Relaxed structures: ScNi2In

In ScNi2In, one Sc atom in 8 was replaced by Lu, Hf or Ta. All runs used one cell of 32 atoms, in which the atoms and the lattice relaxed.

ScNi2In (Fm-3m), relaxed in r2SCAN (our DFT code):
{"group": "Fm-3m", "cell": {"a": 6.222}, "sites": [["In", "4b", 0, 0, 0.5], ["Ni", "8c", 0.25, 0.25, 0.25], ["Sc", "4a", 0, 0, 0]]}

ScNi2In (Fm-3m), relaxed in vdW-DF3-opt1 (Quantum ESPRESSO):
{"group": "Fm-3m", "cell": {"a": 6.189}, "sites": [["In", "4b", 0, 0, 0.5], ["Ni", "8c", 0.25, 0.25, 0.25], ["Sc", "4a", 0, 0, 0]]}

ScNi2In (Fm-3m), relaxed in r2SCAN+SOC (our DFT code):
{"group": "Fm-3m", "cell": {"a": 6.221}, "sites": [["In", "4b", 0, 0, 0.5], ["Ni", "8c", 0.25, 0.25, 0.25], ["Sc", "4a", 0, 0, 0]]}

ScNi2In (Fm-3m), relaxed in HSE06 (our DFT code):
{"group": "Fm-3m", "cell": {"a": 6.235}, "sites": [["In", "4b", 0, 0, 0.5], ["Ni", "8c", 0.25, 0.25, 0.25], ["Sc", "4a", 0, 0, 0]]}

ScNi2In (Fm-3m), relaxed in HISS (our DFT code):
{"group": "Fm-3m", "cell": {"a": 6.215}, "sites": [["In", "4b", 0, 0, 0.5], ["Ni", "8c", 0.25, 0.25, 0.25], ["Sc", "4a", 0, 0, 0]]}

Lu substituting for Sc in ScNi2In (Fm-3m), 1 in 8, relaxed in r2SCAN (our DFT code):
{"group": "Fm-3m", "cell": {"a": 12.48}, "sites": [["In", "8c", 0.25, 0.25, 0.25], ["In", "24e", 0, 0, 0.2512], ["Lu", "4a", 0, 0, 0], ["Ni", "32f", 0.1253, 0.1253, 0.3747], ["Ni", "32f", 0.127, 0.127, 0.127], ["Sc", "4b", 0, 0, 0.5], ["Sc", "24d", 0, 0.25, 0.25]]}

Lu substituting for Sc in ScNi2In (Fm-3m), 1 in 8, relaxed in PBEsol (our DFT code):
{"group": "Fm-3m", "cell": {"a": 12.404}, "sites": [["In", "8c", 0.25, 0.25, 0.25], ["In", "24e", 0, 0, 0.2511], ["Lu", "4a", 0, 0, 0], ["Ni", "32f", 0.1253, 0.1253, 0.3747], ["Ni", "32f", 0.127, 0.127, 0.127], ["Sc", "4b", 0, 0, 0.5], ["Sc", "24d", 0, 0.25, 0.25]]}

Lu substituting for Sc in ScNi2In (Fm-3m), 1 in 8, relaxed in r2SCAN+SOC (our DFT code):
{"group": "Fm-3m", "cell": {"a": 12.477}, "sites": [["In", "8c", 0.25, 0.25, 0.25], ["In", "24e", 0, 0, 0.2511], ["Lu", "4a", 0, 0, 0], ["Ni", "32f", 0.1253, 0.1253, 0.3747], ["Ni", "32f", 0.1269, 0.1269, 0.1269], ["Sc", "4b", 0, 0, 0.5], ["Sc", "24d", 0, 0.25, 0.25]]}

Lu substituting for Sc in ScNi2In (Fm-3m), 1 in 8, relaxed in HSE06 (our DFT code):
{"group": "Fm-3m", "cell": {"a": 12.512}, "sites": [["In", "8c", 0.25, 0.25, 0.25], ["In", "24e", 0, 0, 0.2515], ["Lu", "4a", 0, 0, 0], ["Ni", "32f", 0.1253, 0.1253, 0.3747], ["Ni", "32f", 0.1273, 0.1273, 0.1273], ["Sc", "4b", 0, 0, 0.5], ["Sc", "24d", 0, 0.25, 0.25]]}

Lu substituting for Sc in ScNi2In (Fm-3m), 1 in 8, relaxed in HISS (our DFT code):
{"group": "Fm-3m", "cell": {"a": 12.47}, "sites": [["In", "8c", 0.25, 0.25, 0.25], ["In", "24e", 0, 0, 0.2516], ["Lu", "4a", 0, 0, 0], ["Ni", "32f", 0.1253, 0.1253, 0.3747], ["Ni", "32f", 0.1272, 0.1272, 0.1272], ["Sc", "4b", 0, 0, 0.5], ["Sc", "24d", 0, 0.25, 0.25]]}

Hf substituting for Sc in ScNi2In (Fm-3m), 1 in 8, relaxed in r2SCAN (our DFT code):
{"group": "Fm-3m", "cell": {"a": 12.448}, "sites": [["Hf", "4a", 0, 0, 0], ["In", "8c", 0.25, 0.25, 0.25], ["In", "24e", 0, 0, 0.2514], ["Ni", "32f", 0.1235, 0.1235, 0.1235], ["Ni", "32f", 0.1251, 0.1251, 0.3749], ["Sc", "4b", 0, 0, 0.5], ["Sc", "24d", 0, 0.25, 0.25]]}

Hf substituting for Sc in ScNi2In (Fm-3m), 1 in 8, relaxed in PBEsol (our DFT code):
{"group": "Fm-3m", "cell": {"a": 12.374}, "sites": [["Hf", "4a", 0, 0, 0], ["In", "8c", 0.25, 0.25, 0.25], ["In", "24e", 0, 0, 0.2514], ["Ni", "32f", 0.1237, 0.1237, 0.1237], ["Ni", "32f", 0.1251, 0.1251, 0.3749], ["Sc", "4b", 0, 0, 0.5], ["Sc", "24d", 0, 0.25, 0.25]]}

Hf substituting for Sc in ScNi2In (Fm-3m), 1 in 8, relaxed in r2SCAN+SOC (our DFT code):
{"group": "Fm-3m", "cell": {"a": 12.446}, "sites": [["Hf", "4a", 0, 0, 0], ["In", "8c", 0.25, 0.25, 0.25], ["In", "24e", 0, 0, 0.2514], ["Ni", "32f", 0.1234, 0.1234, 0.1234], ["Ni", "32f", 0.1251, 0.1251, 0.3749], ["Sc", "4b", 0, 0, 0.5], ["Sc", "24d", 0, 0.25, 0.25]]}

Hf substituting for Sc in ScNi2In (Fm-3m), 1 in 8, relaxed in HSE06 (our DFT code):
{"group": "Fm-3m", "cell": {"a": 12.475}, "sites": [["Hf", "4a", 0, 0, 0], ["In", "8c", 0.25, 0.25, 0.25], ["In", "24e", 0, 0, 0.2513], ["Ni", "32f", 0.1235, 0.1235, 0.1235], ["Ni", "32f", 0.1251, 0.1251, 0.3749], ["Sc", "4b", 0, 0, 0.5], ["Sc", "24d", 0, 0.25, 0.25]]}

Hf substituting for Sc in ScNi2In (Fm-3m), 1 in 8, relaxed in HISS (our DFT code):
{"group": "Fm-3m", "cell": {"a": 12.434}, "sites": [["Hf", "4a", 0, 0, 0], ["In", "8c", 0.25, 0.25, 0.25], ["In", "24e", 0, 0, 0.2512], ["Ni", "32f", 0.1234, 0.1234, 0.1234], ["Ni", "32f", 0.1251, 0.1251, 0.3749], ["Sc", "4b", 0, 0, 0.5], ["Sc", "24d", 0, 0.25, 0.25]]}

Ta substituting for Sc in ScNi2In (Fm-3m), 1 in 8, relaxed in r2SCAN (our DFT code):
{"group": "Fm-3m", "cell": {"a": 12.425}, "sites": [["In", "8c", 0.25, 0.25, 0.25], ["In", "24e", 0, 0, 0.2518], ["Ni", "32f", 0.1201, 0.1201, 0.1201], ["Ni", "32f", 0.1249, 0.1249, 0.3751], ["Sc", "4b", 0, 0, 0.5], ["Sc", "24d", 0, 0.25, 0.25], ["Ta", "4a", 0, 0, 0]]}

Ta substituting for Sc in ScNi2In (Fm-3m), 1 in 8, relaxed in PBEsol (our DFT code):
{"group": "Fm-3m", "cell": {"a": 12.352}, "sites": [["In", "8c", 0.25, 0.25, 0.25], ["In", "24e", 0, 0, 0.2518], ["Ni", "32f", 0.1205, 0.1205, 0.1205], ["Ni", "32f", 0.125, 0.125, 0.375], ["Sc", "4b", 0, 0, 0.5], ["Sc", "24d", 0, 0.25, 0.25], ["Ta", "4a", 0, 0, 0]]}

Ta substituting for Sc in ScNi2In (Fm-3m), 1 in 8, relaxed in vdW-DF3-opt1 (Quantum ESPRESSO):
{"group": "Fm-3m", "cell": {"a": 12.362}, "sites": [["In", "8c", 0.25, 0.25, 0.25], ["In", "24e", 0, 0, 0.2519], ["Ni", "32f", 0.1206, 0.1206, 0.1206], ["Ni", "32f", 0.125, 0.125, 0.375], ["Sc", "4b", 0, 0, 0.5], ["Sc", "24d", 0, 0.25, 0.25], ["Ta", "4a", 0, 0, 0]]}

Ta substituting for Sc in ScNi2In (Fm-3m), 1 in 8, relaxed in r2SCAN+SOC (our DFT code):
{"group": "Fm-3m", "cell": {"a": 12.424}, "sites": [["In", "8c", 0.25, 0.25, 0.25], ["In", "24e", 0, 0, 0.2518], ["Ni", "32f", 0.1201, 0.1201, 0.1201], ["Ni", "32f", 0.1249, 0.1249, 0.3751], ["Sc", "4b", 0, 0, 0.5], ["Sc", "24d", 0, 0.25, 0.25], ["Ta", "4a", 0, 0, 0]]}

Ta substituting for Sc in ScNi2In (Fm-3m), 1 in 8, relaxed in HSE06 (our DFT code):
{"group": "Fm-3m", "cell": {"a": 12.446}, "sites": [["In", "8c", 0.25, 0.25, 0.25], ["In", "24e", 0, 0, 0.2511], ["Ni", "32f", 0.1201, 0.1201, 0.1201], ["Ni", "32f", 0.1247, 0.1247, 0.3753], ["Sc", "4b", 0, 0, 0.5], ["Sc", "24d", 0, 0.25, 0.25], ["Ta", "4a", 0, 0, 0]]}

Ta substituting for Sc in ScNi2In (Fm-3m), 1 in 8, relaxed in HISS (our DFT code):
{"group": "Fm-3m", "cell": {"a": 12.404}, "sites": [["In", "8c", 0.25, 0.25, 0.25], ["In", "24e", 0, 0, 0.2508], ["Ni", "32f", 0.1201, 0.1201, 0.1201], ["Ni", "32f", 0.1246, 0.1246, 0.3754], ["Sc", "4b", 0, 0, 0.5], ["Sc", "24d", 0, 0.25, 0.25], ["Ta", "4a", 0, 0, 0]]}
